Relaxed structures: SnGeSe2

A uniaxial stress strained SnGeSe2 along [010]. Positive strain is tensile. Indices refer to the conventional cell of the ordered crystal (Pm). The atoms and the rest of the lattice relaxed, so that the only stress is the imposed one.

SnGeSe2 (Pm), relaxed in r2SCAN+rVV10 (VASP):
{"group": "Pm", "cell": {"a": 9.1, "b": 3.97, "c": 11.307, "beta": 90.25}, "sites": [["Ge", "1a", 0.3068, 0, 0.3767], ["Ge", "1a", 0.8179, 0, 0.3724], ["Ge", "1b", 0.0582, 0.5, 0.1352], ["Ge", "1b", 0.1914, 0.5, 0.6281], ["Se", "1a", 0.0076, 0, 0.6459], ["Se", "1a", 0.241, 0, 0.1549], ["Se", "1a", 0.4895, 0, 0.638], ["Se", "1a", 0.7611, 0, 0.1521], ["Se", "1b", 0.0006, 0.5, 0.3551], ["Se", "1b", 0.2424, 0.5, 0.8501], ["Se", "1b", 0.489, 0.5, 0.3544], ["Se", "1b", 0.7451, 0.5, 0.8498], ["Sn", "1a", 0.4492, 0, 0.8766], ["Sn", "1a", 0.9496, 0, 0.8864], ["Sn", "1b", 0.5568, 0.5, 0.1176], ["Sn", "1b", 0.694, 0.5, 0.6067]]}

SnGeSe2 (Pm), relaxed in rev-vdW-DF2 (VASP):
{"group": "Pm", "cell": {"a": 8.829, "b": 4.049, "c": 11.421, "beta": 90.46}, "sites": [["Ge", "1a", 0.3069, 0, 0.375], ["Ge", "1a", 0.8149, 0, 0.3715], ["Ge", "1b", 0.0549, 0.5, 0.1371], ["Ge", "1b", 0.1933, 0.5, 0.63], ["Se", "1a", 0.2473, 0, 0.1515], ["Se", "1a", 0.4798, 0, 0.6353], ["Se", "1a", 0.7685, 0, 0.1489], ["Se", "1a", 0.9993, 0, 0.6426], ["Se", "1b", 0.0069, 0.5, 0.3591], ["Se", "1b", 0.2355, 0.5, 0.8538], ["Se", "1b", 0.498, 0.5, 0.3569], ["Se", "1b", 0.7374, 0.5, 0.8523], ["Sn", "1a", 0.4541, 0, 0.8754], ["Sn", "1a", 0.9538, 0, 0.8847], ["Sn", "1b", 0.5536, 0.5, 0.1181], ["Sn", "1b", 0.6958, 0.5, 0.608]]}

SnGeSe2 (Pm), -1.5% uniaxial strain along [010], relaxed in r2SCAN+rVV10 (VASP):
{"group": "Pm", "cell": {"a": 9.236, "b": 3.91, "c": 11.307, "beta": 90.2}, "sites": [["Ge", "1a", 0.3098, 0, 0.3777], ["Ge", "1a", 0.8196, 0, 0.3724], ["Ge", "1b", 0.0614, 0.5, 0.1347], ["Ge", "1b", 0.1881, 0.5, 0.6276], ["Se", "1a", 0.0063, 0, 0.6468], ["Se", "1a", 0.2425, 0, 0.1555], ["Se", "1a", 0.4892, 0, 0.638], ["Se", "1a", 0.762, 0, 0.1519], ["Se", "1b", 0.0011, 0.5, 0.3548], ["Se", "1b", 0.2413, 0.5, 0.8498], ["Se", "1b", 0.4904, 0.5, 0.3538], ["Se", "1b", 0.7443, 0.5, 0.8498], ["Sn", "1a", 0.446, 0, 0.8765], ["Sn", "1a", 0.9466, 0, 0.8878], ["Sn", "1b", 0.5594, 0.5, 0.1166], ["Sn", "1b", 0.6921, 0.5, 0.6064]]}

SnGeSe2 (Pm), -1.5% uniaxial strain along [010], relaxed in rev-vdW-DF2 (VASP):
{"group": "Pm", "cell": {"a": 8.948, "b": 3.988, "c": 11.406, "beta": 90.38}, "sites": [["Ge", "1a", 0.3087, 0, 0.3764], ["Ge", "1a", 0.8164, 0, 0.3726], ["Ge", "1b", 0.0569, 0.5, 0.1362], ["Ge", "1b", 0.1913, 0.5, 0.6285], ["Se", "1a", 0.2477, 0, 0.1523], ["Se", "1a", 0.4803, 0, 0.6355], ["Se", "1a", 0.769, 0, 0.1496], ["Se", "1a", 0.9992, 0, 0.6435], ["Se", "1b", 0.007, 0.5, 0.3587], ["Se", "1b", 0.2351, 0.5, 0.8527], ["Se", "1b", 0.4983, 0.5, 0.3562], ["Se", "1b", 0.7372, 0.5, 0.8518], ["Sn", "1a", 0.4513, 0, 0.8758], ["Sn", "1a", 0.9514, 0, 0.8863], ["Sn", "1b", 0.5561, 0.5, 0.117], ["Sn", "1b", 0.6943, 0.5, 0.607]]}

SnGeSe2 (Pm), -0.75% uniaxial strain along [010], relaxed in r2SCAN+rVV10 (VASP):
{"group": "Pm", "cell": {"a": 9.169, "b": 3.94, "c": 11.307, "beta": 90.22}, "sites": [["Ge", "1a", 0.308, 0, 0.377], ["Ge", "1a", 0.8188, 0, 0.3725], ["Ge", "1b", 0.0597, 0.5, 0.1351], ["Ge", "1b", 0.1896, 0.5, 0.6277], ["Se", "1a", 0.0069, 0, 0.6464], ["Se", "1a", 0.2416, 0, 0.1551], ["Se", "1a", 0.4895, 0, 0.638], ["Se", "1a", 0.7616, 0, 0.1521], ["Se", "1b", 0.0009, 0.5, 0.3551], ["Se", "1b", 0.242, 0.5, 0.8498], ["Se", "1b", 0.4895, 0.5, 0.3541], ["Se", "1b", 0.7448, 0.5, 0.8498], ["Sn", "1a", 0.4476, 0, 0.8765], ["Sn", "1a", 0.9481, 0, 0.8872], ["Sn", "1b", 0.5583, 0.5, 0.1171], ["Sn", "1b", 0.6931, 0.5, 0.6065]]}

SnGeSe2 (Pm), -0.75% uniaxial strain along [010], relaxed in rev-vdW-DF2 (VASP):
{"group": "Pm", "cell": {"a": 8.886, "b": 4.018, "c": 11.416, "beta": 90.43}, "sites": [["Ge", "1a", 0.3078, 0, 0.3755], ["Ge", "1a", 0.8155, 0, 0.3721], ["Ge", "1b", 0.0557, 0.5, 0.1368], ["Ge", "1b", 0.1923, 0.5, 0.6293], ["Se", "1a", 0.2474, 0, 0.1518], ["Se", "1a", 0.4802, 0, 0.6354], ["Se", "1a", 0.7687, 0, 0.1493], ["Se", "1a", 0.9992, 0, 0.6431], ["Se", "1b", 0.0069, 0.5, 0.3589], ["Se", "1b", 0.2354, 0.5, 0.8532], ["Se", "1b", 0.4982, 0.5, 0.3565], ["Se", "1b", 0.7374, 0.5, 0.852], ["Sn", "1a", 0.4528, 0, 0.8756], ["Sn", "1a", 0.9527, 0, 0.8856], ["Sn", "1b", 0.5548, 0.5, 0.1175], ["Sn", "1b", 0.6952, 0.5, 0.6075]]}

SnGeSe2 (Pm), +0.75% uniaxial strain along [010], relaxed in r2SCAN+rVV10 (VASP):
{"group": "Pm", "cell": {"a": 9.037, "b": 3.999, "c": 11.311, "beta": 90.26}, "sites": [["Ge", "1a", 0.307, 0, 0.3767], ["Ge", "1a", 0.8164, 0, 0.3719], ["Ge", "1b", 0.0578, 0.5, 0.1357], ["Ge", "1b", 0.192, 0.5, 0.6282], ["Se", "1a", 0.0075, 0, 0.6455], ["Se", "1a", 0.2411, 0, 0.1551], ["Se", "1a", 0.4895, 0, 0.638], ["Se", "1a", 0.7608, 0, 0.1517], ["Se", "1b", 0.2424, 0.5, 0.8502], ["Se", "1b", 0.4895, 0.5, 0.3546], ["Se", "1b", 0.7451, 0.5, 0.8499], ["Se", "1b", 0.9998, 0.5, 0.3553], ["Sn", "1a", 0.45, 0, 0.8765], ["Sn", "1a", 0.9506, 0, 0.8859], ["Sn", "1b", 0.5559, 0.5, 0.1176], ["Sn", "1b", 0.6948, 0.5, 0.607]]}

SnGeSe2 (Pm), +0.75% uniaxial strain along [010], relaxed in rev-vdW-DF2 (VASP):
{"group": "Pm", "cell": {"a": 8.771, "b": 4.079, "c": 11.428, "beta": 90.51}, "sites": [["Ge", "1a", 0.3063, 0, 0.3743], ["Ge", "1a", 0.8137, 0, 0.3707], ["Ge", "1b", 0.0538, 0.5, 0.1378], ["Ge", "1b", 0.1942, 0.5, 0.6308], ["Se", "1a", 0.247, 0, 0.1511], ["Se", "1a", 0.4797, 0, 0.6351], ["Se", "1a", 0.7681, 0, 0.1485], ["Se", "1a", 0.9993, 0, 0.6421], ["Se", "1b", 0.0066, 0.5, 0.3594], ["Se", "1b", 0.2357, 0.5, 0.8543], ["Se", "1b", 0.4981, 0.5, 0.3572], ["Se", "1b", 0.7375, 0.5, 0.8526], ["Sn", "1a", 0.4555, 0, 0.875], ["Sn", "1a", 0.9552, 0, 0.8839], ["Sn", "1b", 0.5522, 0.5, 0.1185], ["Sn", "1b", 0.6968, 0.5, 0.6087]]}

SnGeSe2 (Pm), +1.5% uniaxial strain along [010], relaxed in r2SCAN+rVV10 (VASP):
{"group": "Pm", "cell": {"a": 8.979, "b": 4.029, "c": 11.316, "beta": 90.29}, "sites": [["Ge", "1a", 0.3063, 0, 0.3763], ["Ge", "1a", 0.8156, 0, 0.3716], ["Ge", "1b", 0.057, 0.5, 0.136], ["Ge", "1b", 0.1927, 0.5, 0.6287], ["Se", "1a", 0.0076, 0, 0.6452], ["Se", "1a", 0.2409, 0, 0.1549], ["Se", "1a", 0.4895, 0, 0.638], ["Se", "1a", 0.7605, 0, 0.1516], ["Se", "1b", 0.2426, 0.5, 0.8504], ["Se", "1b", 0.4894, 0.5, 0.3549], ["Se", "1b", 0.7452, 0.5, 0.8501], ["Se", "1b", 0.9996, 0.5, 0.3554], ["Sn", "1a", 0.451, 0, 0.8763], ["Sn", "1a", 0.9517, 0, 0.8853], ["Sn", "1b", 0.5549, 0.5, 0.118], ["Sn", "1b", 0.6955, 0.5, 0.6074]]}

SnGeSe2 (Pm), +1.5% uniaxial strain along [010], relaxed in rev-vdW-DF2 (VASP):
{"group": "Pm", "cell": {"a": 8.711, "b": 4.109, "c": 11.433, "beta": 90.54}, "sites": [["Ge", "1a", 0.3054, 0, 0.3736], ["Ge", "1a", 0.8121, 0, 0.3701], ["Ge", "1b", 0.0522, 0.5, 0.1385], ["Ge", "1b", 0.1955, 0.5, 0.6314], ["Se", "1a", 0.2464, 0, 0.1507], ["Se", "1a", 0.4798, 0, 0.6349], ["Se", "1a", 0.7677, 0, 0.148], ["Se", "1a", 0.9996, 0, 0.6416], ["Se", "1b", 0.0059, 0.5, 0.3598], ["Se", "1b", 0.2362, 0.5, 0.8547], ["Se", "1b", 0.4981, 0.5, 0.3575], ["Se", "1b", 0.7379, 0.5, 0.8531], ["Sn", "1a", 0.4573, 0, 0.8747], ["Sn", "1a", 0.957, 0, 0.8832], ["Sn", "1b", 0.5506, 0.5, 0.119], ["Sn", "1b", 0.6982, 0.5, 0.6094]]}

SnGeSe2 (Pm), +1.5% uniaxial strain along [010], other dimensions held, relaxed in r2SCAN+rVV10 (VASP):
{"group": "Pm", "cell": {"a": 9.104, "b": 4.029, "c": 11.307, "beta": 90.24}, "sites": [["Ge", "1a", 0.3063, 0, 0.3758], ["Ge", "1a", 0.8184, 0, 0.3721], ["Ge", "1b", 0.0583, 0.5, 0.1354], ["Ge", "1b", 0.1918, 0.5, 0.6288], ["Se", "1a", 0.0092, 0, 0.6454], ["Se", "1a", 0.2397, 0, 0.1546], ["Se", "1a", 0.4908, 0, 0.6382], ["Se", "1a", 0.7598, 0, 0.1524], ["Se", "1b", 0.2434, 0.5, 0.8505], ["Se", "1b", 0.4871, 0.5, 0.3545], ["Se", "1b", 0.7464, 0.5, 0.85], ["Se", "1b", 0.9997, 0.5, 0.3548], ["Sn", "1a", 0.4487, 0, 0.8765], ["Sn", "1a", 0.9497, 0, 0.8851], ["Sn", "1b", 0.5571, 0.5, 0.1184], ["Sn", "1b", 0.6937, 0.5, 0.6075]]}

SnGeSe2 (Pm), +1.5% uniaxial strain along [010], other dimensions held, relaxed in rev-vdW-DF2 (VASP):
{"group": "Pm", "cell": {"a": 8.829, "b": 4.109, "c": 11.42, "beta": 90.46}, "sites": [["Ge", "1a", 0.3066, 0, 0.3739], ["Ge", "1a", 0.8154, 0, 0.3709], ["Ge", "1b", 0.0551, 0.5, 0.1375], ["Ge", "1b", 0.1935, 0.5, 0.6309], ["Se", "1a", 0.0007, 0, 0.6418], ["Se", "1a", 0.2462, 0, 0.1509], ["Se", "1a", 0.4811, 0, 0.6353], ["Se", "1a", 0.7673, 0, 0.1489], ["Se", "1b", 0.006, 0.5, 0.3589], ["Se", "1b", 0.2364, 0.5, 0.8543], ["Se", "1b", 0.4964, 0.5, 0.3572], ["Se", "1b", 0.7384, 0.5, 0.8529], ["Sn", "1a", 0.4536, 0, 0.875], ["Sn", "1a", 0.9538, 0, 0.8832], ["Sn", "1b", 0.5538, 0.5, 0.119], ["Sn", "1b", 0.6957, 0.5, 0.6092]]}
